Relaxed structures: Si

Biaxial strain was applied to pure Si in the (111) plane. Positive strain is tensile. The atoms and the rest of the lattice relaxed, so that the only stress is the imposed one.

Si (Pm-3m), -2% biaxial strain in the (111) plane, relaxed in PBEsol (GPAW):
{"group": "R-3m", "cell": {"a": 3.486, "c": 4.534}, "sites": [["Si", "3a", 0, 0, 0]]}

Si (Pm-3m), -1% biaxial strain in the (111) plane, relaxed in PBEsol (GPAW):
{"group": "R-3m", "cell": {"a": 3.521, "c": 4.413}, "sites": [["Si", "3a", 0, 0, 0]]}

Si (Pm-3m), +1% biaxial strain in the (111) plane, relaxed in PBEsol (GPAW):
{"group": "R-3m", "cell": {"a": 3.593, "c": 4.296}, "sites": [["Si", "3a", 0, 0, 0]]}

Si (Pm-3m), +2% biaxial strain in the (111) plane, relaxed in PBEsol (GPAW):
{"group": "R-3m", "cell": {"a": 3.628, "c": 4.22}, "sites": [["Si", "3a", 0, 0, 0]]}

Si (Pm-3m), +2% biaxial strain in the (111) plane, other dimensions held, relaxed in PBEsol (GPAW):
{"group": "R-3m", "cell": {"a": 3.628, "c": 4.356}, "sites": [["Si", "3a", 0, 0, 0]]}
